Relaxed structures from a DFT study of interstitial W in As2Te3 (C2/m)

They can include metastable forms and reference structures, such as a clean host or a free molecule. Learned potentials proposed many of the starting structures, and made any amorphous part.

A periodic cell (20 As, 30 Te and 1 W atoms, charge -4), relaxed in DD-RSH-CAM:
51
Lattice="-0.8559 0 9.9521 7.3066 -10.0542 0.0239 7.3066 10.0542 0.0239" pbc="T T T"
Te 5.549 -1.971 0.202
Te 5.564 -6.084 0.378
Te 5.442 1.921 0.384
Te 12.442 0 0.584
Te 4.584 6.028 0.804
As 2.847 1.757 1.28
As 9.187 -4.27 1.41
As 2.855 -2.067 1.355
As 10.071 4.117 1.489
W 7.89 -2.128 1.576
As 9.385 -0.091 1.934
Te 7.508 8.03 2.258
Te 7.601 3.937 2.608
Te 7.432 -8.034 2.692
Te 6.982 0.058 3.007
Te 6.366 -3.813 3.251
Te 3.461 0.031 3.328
Te 4.416 4.068 3.447
Te 3.203 -3.944 3.485
Te 11.663 -2.021 3.65
Te 11.455 2.073 3.594
As 9.217 -5.185 3.717
As 9.088 -2.631 3.921
As 0.907 -0.048 3.99
As 7.898 6.094 4.051
As 9.184 2.044 4.978
As 5.284 -6.339 5.544
As 12.44 -0.146 5.641
As 5.966 -2.04 5.709
As 5.364 2.376 5.719
As 5.153 6.151 5.764
Te 3.405 -1.924 6.218
Te 10.099 4.032 6.521
Te 9.904 -0.044 6.568
Te 2.847 2.113 6.551
Te 9.999 -4.084 6.766
Te 6.342 -8.147 7.164
Te 6.212 8.1 7.247
Te 6.53 -4.19 7.25
Te 6.522 0.365 7.29
Te 6.313 4.19 7.38
As 3.853 0.088 8.267
As 4.077 -4.114 8.586
As 3.366 4.048 8.636
As 10.825 1.895 8.813
As 10.713 -2.067 8.981
Te 7.999 -1.855 9.121
Te 8.037 -6.209 9.44
Te 1.179 -0.03 9.407
Te 8.554 5.991 9.564
Te 8.236 1.955 9.815

A periodic cell (20 As and 30 Te atoms), relaxed in HSE06:
50
Lattice="-0.8559 0 9.9521 7.3066 -10.0542 0.0239 7.3066 10.0542 0.0239" pbc="T T T"
Te 5.402 -6.027 0.308
Te 5.391 -2.011 0.307
Te 12.712 0.002 0.338
Te 5.404 2.005 0.312
Te 5.404 6.031 0.316
As 10.224 -4.021 1.416
As 2.901 -2.011 1.373
As 10.224 -0.005 1.419
As 2.92 2.014 1.403
As 10.225 4.018 1.426
Te 7.596 -8.048 2.796
Te 7.584 -4.023 2.779
Te 7.589 0.003 2.789
Te 7.6 4.022 2.803
Te 7.588 8.042 2.8
Te 3.764 -4.023 3.346
Te 3.76 0.002 3.347
Te 3.748 4.024 3.349
Te 11.046 -2.014 3.384
Te 11.061 2.004 3.371
As 8.608 -2.013 4.242
As 1.321 -0.01 4.234
As 8.62 -6.042 4.256
As 8.627 2.014 4.261
As 8.631 6.04 4.26
As 5.174 -6.035 5.713
As 5.168 -2.01 5.706
As 5.182 2.013 5.715
As 5.21 6.039 5.733
As 12.511 -0.006 5.755
Te 10.07 -4.018 6.621
Te 2.726 -2.01 6.577
Te 10.065 -0.006 6.62
Te 2.74 2.01 6.6
Te 10.039 4.021 6.62
Te 6.226 -8.039 7.174
Te 6.205 -4.019 7.16
Te 6.208 -0.004 7.162
Te 6.231 4.017 7.177
Te 6.242 8.044 7.189
As 3.585 -4.029 8.562
As 10.906 -2.013 8.594
As 3.586 0.008 8.561
As 10.889 2.006 8.582
As 3.585 4.021 8.56
Te 1.099 0 9.641
Te 8.401 -6.029 9.667
Te 8.415 -2.013 9.661
Te 8.4 2.004 9.671
Te 8.404 6.031 9.666

A periodic cell (20 As, 30 Te and 1 W atoms, charge +2, net moment 2 μB), relaxed in HSE06:
51
Lattice="-0.8559 0 9.9521 7.3066 -10.0542 0.0239 7.3066 10.0542 0.0239" pbc="T T T"
Te 5.199 -2.031 0.211
Te 5.334 -5.946 0.319
Te 5.334 1.883 0.315
Te 12.826 0.043 0.491
Te 5.518 5.951 0.462
W 10.93 -2.033 0.784
As 2.732 -2.032 1.358
As 2.827 1.861 1.36
As 10.133 4.13 1.383
As 9.975 -4.346 1.519
As 9.985 0.285 1.521
Te 7.678 -3.968 2.834
Te 7.681 -0.096 2.825
Te 7.497 4.023 2.846
Te 7.482 8.023 2.843
Te 7.499 -8.083 2.852
Te 3.645 -4.023 3.219
Te 3.648 -0.04 3.219
Te 10.94 1.958 3.385
Te 3.639 4.037 3.352
Te 11.305 -2.029 3.516
As 8.77 -2.03 4.319
As 1.251 -0.043 4.253
As 8.555 6.033 4.276
As 8.555 -6.186 4.379
As 8.544 2.12 4.372
As 5.377 6.001 5.733
As 5.405 -6.052 5.81
As 5.322 -2.032 5.779
As 12.69 -0.007 5.76
As 5.393 1.991 5.798
Te 2.794 -2.032 6.43
Te 2.886 2.092 6.408
Te 10.202 3.9 6.432
Te 10.22 -3.98 6.721
Te 10.223 -0.076 6.722
Te 6.596 8.021 6.977
Te 6.337 -8.048 7.316
Te 6.283 -3.983 7.321
Te 6.279 -0.073 7.313
Te 6.332 3.982 7.307
As 11.05 -2.029 8.389
As 3.499 -4.061 8.495
As 3.496 -0.004 8.493
As 3.678 4.058 8.639
As 10.986 1.932 8.664
Te 8.365 -6.013 9.589
Te 0.982 0.026 9.559
Te 8.368 1.948 9.59
Te 8.29 5.966 9.581
Te 7.649 -2.025 9.824

A periodic cell (20 As, 30 Te and 1 W atoms, charge +2), relaxed in DD-RSH-CAM:
51
Lattice="-0.8559 0 9.9521 7.3066 -10.0542 0.0239 7.3066 10.0542 0.0239" pbc="T T T"
Te 5.479 -2.035 0.29
Te 5.43 -5.954 0.37
Te 5.436 1.893 0.37
Te 12.742 -0.012 0.603
Te 5.436 6.006 0.578
W 10.739 -2.029 0.867
As 2.775 -2.029 1.432
As 2.872 1.888 1.41
As 10.178 4.11 1.439
As 9.695 -4.25 1.516
As 9.692 0.187 1.51
Te 7.428 -4.041 2.841
Te 7.419 -0.018 2.829
Te 7.684 8.026 2.876
Te 7.629 -8.082 2.986
Te 7.627 4.025 2.989
Te 11.062 1.806 3.216
Te 3.757 4.187 3.191
Te 3.765 -4.068 3.257
Te 3.767 0.011 3.259
Te 10.964 -2.026 3.637
As 8.391 -2.023 4.269
As 1.423 -0.06 4.417
As 8.732 6.059 4.447
As 8.816 -6.308 4.571
As 8.81 2.248 4.568
As 5.217 -6.19 5.564
As 5.223 2.109 5.573
As 5.276 6.008 5.644
As 5.338 -2.028 5.735
As 12.588 -0.02 5.67
Te 2.802 -2.03 6.397
Te 2.714 2.102 6.354
Te 10.012 3.891 6.375
Te 10.183 -3.922 6.828
Te 10.186 -0.141 6.825
Te 6.559 8.019 6.84
Te 6.28 -4.167 7.114
Te 6.29 0.091 7.132
Te 6.272 -8.047 7.197
Te 6.272 3.98 7.194
As 11.209 -2.027 8.649
As 3.623 4.239 8.631
As 3.694 -4.002 8.682
As 3.701 -0.062 8.688
As 10.931 1.755 8.655
Te 7.976 -2.048 9.037
Te 8.298 -5.976 9.556
Te 1.093 0.003 9.601
Te 8.303 1.923 9.558
Te 8.396 5.991 9.626
